Relaxed structures: Nb2AsP

The amount of Hf in Nb2AsP was varied, by putting it in place of one Nb atom (site 3 of 6) in cells of 36, 24 and 12 atoms. In each cell the atoms and the lattice relaxed.

Nb2AsP (Cm), relaxed in r2SCAN (VASP):
{"group": "Cm", "cell": {"a": 12.106, "b": 3.401, "c": 10.167, "beta": 106.34}, "sites": [["As", "2a", 0.1719, 0.5, 0.3894], ["As", "2a", 0.4149, 0.5, 0.9723], ["As", "2a", 0.4174, 0.5, 0.6396], ["Nb", "2a", 0, 0.5, 0.4962], ["Nb", "2a", 0.0008, 0.5, 0.1688], ["Nb", "2a", 0.0038, 0.5, 0.8362], ["Nb", "2a", 0.2434, 0, 0.9146], ["Nb", "2a", 0.2474, 0, 0.5899], ["Nb", "2a", 0.2546, 0, 0.2448], ["P", "2a", 0.164, 0.5, 0.7218], ["P", "2a", 0.1665, 0.5, 0.0564], ["P", "2a", 0.4196, 0.5, 0.3046]]}

Nb2AsP (Cm), relaxed in PBEsol (VASP):
{"group": "Cm", "cell": {"a": 11.941, "b": 3.385, "c": 10.114, "beta": 106.47}, "sites": [["As", "2a", 0.1726, 0.5, 0.3896], ["As", "2a", 0.4149, 0.5, 0.9725], ["As", "2a", 0.4179, 0.5, 0.6397], ["Nb", "2a", 0.0007, 0.5, 0.1686], ["Nb", "2a", 0.0033, 0.5, 0.8362], ["Nb", "2a", 0.2428, 0, 0.9144], ["Nb", "2a", 0.247, 0, 0.5899], ["Nb", "2a", 0.2544, 0, 0.2445], ["Nb", "2a", 0.4997, 0, 0.4961], ["P", "2a", 0.1642, 0.5, 0.722], ["P", "2a", 0.1668, 0.5, 0.0564], ["P", "2a", 0.42, 0.5, 0.3047]]}

Hf substituting for Nb (site 3 of 6) in Nb2AsP (Cm), 5.56% Hf, relaxed in r2SCAN (VASP):
36
Lattice="-6.0688 -5.1016 0.0029 6.0688 -5.1016 -0.0029 -2.8617 0 9.7947" pbc="T T T"
As 0.956 -6.802 0.267
As -5.115 -5.097 0.273
As 0.953 -3.405 0.27
Nb -3.203 -6.802 0.839
Nb 2.868 -5.103 0.83
Nb -3.201 -3.4 0.833
Nb -0.511 -8.494 1.597
Nb -0.511 -5.11 1.597
Nb -0.511 -1.701 1.593
P -2.782 -8.504 2.723
P -2.782 -5.1 2.723
P -2.786 -1.701 2.693
As -0.029 -6.802 3.533
As -6.081 -5.079 3.508
As -0.013 -3.424 3.505
Nb -4.17 -6.802 4.014
Nb 1.892 -5.096 4.006
Nb -4.177 -3.407 4.009
Nb -1.447 -8.509 4.935
Nb -1.447 -5.096 4.935
Hf -1.432 -1.701 4.934
As 2.224 -6.802 5.999
As -3.838 -5.1 5.979
As 2.231 -3.403 5.976
P -1.023 -6.802 6.81
P -7.08 -5.077 6.843
P -1.011 -3.425 6.84
Nb -5.246 -6.802 7.409
Nb 0.811 -5.107 7.406
Nb -5.258 -3.396 7.409
Nb -2.393 -8.497 8.146
Nb -2.393 -5.107 8.146
Nb -2.395 -1.701 8.157
P -4.723 -8.498 9.247
P 1.342 -6.802 9.243
P -4.723 -5.106 9.247

Hf substituting for Nb (site 3 of 6) in Nb2AsP (Cm), 5.56% Hf, relaxed in PBEsol (VASP):
36
Lattice="-5.9892 -5.0756 0.0165 5.9892 -5.0756 -0.0165 -2.8462 0 9.7407" pbc="T T T"
As 0.944 -6.767 0.262
As -5.049 -5.072 0.281
As 0.94 -3.388 0.265
Nb -3.157 -6.767 0.843
Nb 2.835 -5.076 0.819
Nb -3.155 -3.384 0.836
Nb -0.502 -8.45 1.587
Nb -0.502 -5.085 1.587
Nb -0.504 -1.692 1.585
P -2.751 -8.462 2.713
P -2.751 -5.073 2.713
P -2.758 -1.692 2.682
As -0.043 -6.767 3.51
As -6.014 -5.054 3.498
As -0.024 -3.405 3.482
Nb -4.119 -6.767 3.996
Nb 1.861 -5.073 3.976
Nb -4.128 -3.386 3.992
Nb -1.434 -8.465 4.911
Nb -1.434 -5.07 4.911
Hf -1.421 -1.692 4.908
As -3.808 -5.073 5.948
As 2.181 -3.387 5.932
As 2.173 -6.767 5.953
P -1.029 -6.767 6.77
P -7.007 -5.053 6.819
P -1.018 -3.406 6.802
Nb -5.194 -6.767 7.378
Nb 0.785 -5.081 7.362
Nb -5.204 -3.379 7.379
Nb -2.379 -8.453 8.103
Nb -2.379 -5.082 8.103
Nb -2.381 -1.692 8.112
P -4.685 -8.454 9.2
P 1.302 -6.767 9.183
P -4.685 -5.081 9.2

Hf substituting for Nb (site 3 of 6) in Nb2AsP (Cm), 8.33% Hf, relaxed in r2SCAN (VASP):
24
Lattice="-6.0772 1.7007 0.0029 -0.0007 6.8001 -0.0002 -3.2111 -1.6994 -9.8148" pbc="T T T"
As -8.333 0.002 -9.544
As -8.331 3.401 -9.542
Nb -6.42 1.701 -8.978
Nb -6.42 5.101 -8.98
Nb -3.725 0 -8.218
Nb -3.717 3.401 -8.222
P -6.001 0.003 -7.118
P -5.991 3.398 -7.084
As -3.228 1.72 -6.301
As -3.219 5.081 -6.3
Nb -7.394 1.717 -5.798
Nb -7.391 5.085 -5.802
Nb -4.657 3.402 -4.867
Hf -4.656 6.798 -4.87
As -7.051 3.399 -3.821
As -7.071 6.804 -3.802
P -4.225 1.722 -2.959
P -4.229 5.079 -2.958
Nb -2.399 3.402 -2.383
Nb -2.398 6.8 -2.387
Nb -5.607 3.4 -1.642
Nb -5.615 6.8 -1.643
P -1.866 1.698 -0.545
P -1.865 5.104 -0.549

Hf substituting for Nb (site 3 of 6) in Nb2AsP (Cm), 8.33% Hf, relaxed in PBEsol (VASP):
24
Lattice="-5.9957 1.6913 0.0176 -0.0007 6.7627 0 -3.1443 -1.6903 -9.7525" pbc="T T T"
As -8.198 0.002 -9.473
As -8.197 3.381 -9.471
Nb -6.306 1.693 -8.912
Nb -6.307 5.072 -8.913
Nb -3.65 0 -8.163
Nb -3.642 3.382 -8.168
P -5.906 0.003 -7.064
P -5.892 3.38 -7.03
As -3.174 1.71 -6.26
As -3.166 5.053 -6.26
Nb -7.277 1.705 -5.751
Nb -7.273 5.06 -5.752
Nb -4.576 3.383 -4.825
Hf -4.577 6.761 -4.83
As -6.954 3.38 -3.785
As -6.977 6.767 -3.768
P -4.167 1.712 -2.93
P -4.17 5.052 -2.929
Nb -2.359 3.382 -2.36
Nb -2.36 6.763 -2.362
Nb -5.529 3.382 -1.618
Nb -5.535 6.763 -1.62
P -1.842 1.689 -0.537
P -1.841 5.075 -0.542

Hf substituting for Nb (site 3 of 6) in Nb2AsP (Cm), 16.7% Hf, relaxed in r2SCAN (VASP):
12
Lattice="0 -3.4022 0 -6.1046 1.7011 0.0036 2.8797 0 -9.8668" pbc="T T T"
As -2.258 -1.701 -9.593
Nb -0.341 0 -9.032
Nb 2.374 -1.701 -8.275
P 0.092 -1.701 -7.156
As -3.225 -1.701 -6.35
Nb -1.32 0 -5.865
Hf 1.42 -1.701 -4.892
As -1.006 -1.701 -3.83
P -4.246 -1.701 -2.939
Nb -2.415 0 -2.365
Nb 0.461 -1.701 -1.645
P -1.869 -1.701 -0.542

Hf substituting for Nb (site 3 of 6) in Nb2AsP (Cm), 16.7% Hf, relaxed in PBEsol (VASP):
12
Lattice="0 -3.3826 0 -6.0269 1.6913 0.0165 2.864 0 -9.8142" pbc="T T T"
As -2.21 -1.691 -9.534
Nb -0.314 0 -8.977
Nb 2.365 -1.691 -8.231
P 0.105 -1.691 -7.113
As -3.174 -1.691 -6.311
Nb -1.288 0 -5.826
Hf -4.604 0 -4.845
As -0.992 -1.691 -3.81
P -4.19 -1.691 -2.907
Nb -2.378 0 -2.345
Nb 0.457 -1.691 -1.637
P -1.848 -1.691 -0.535
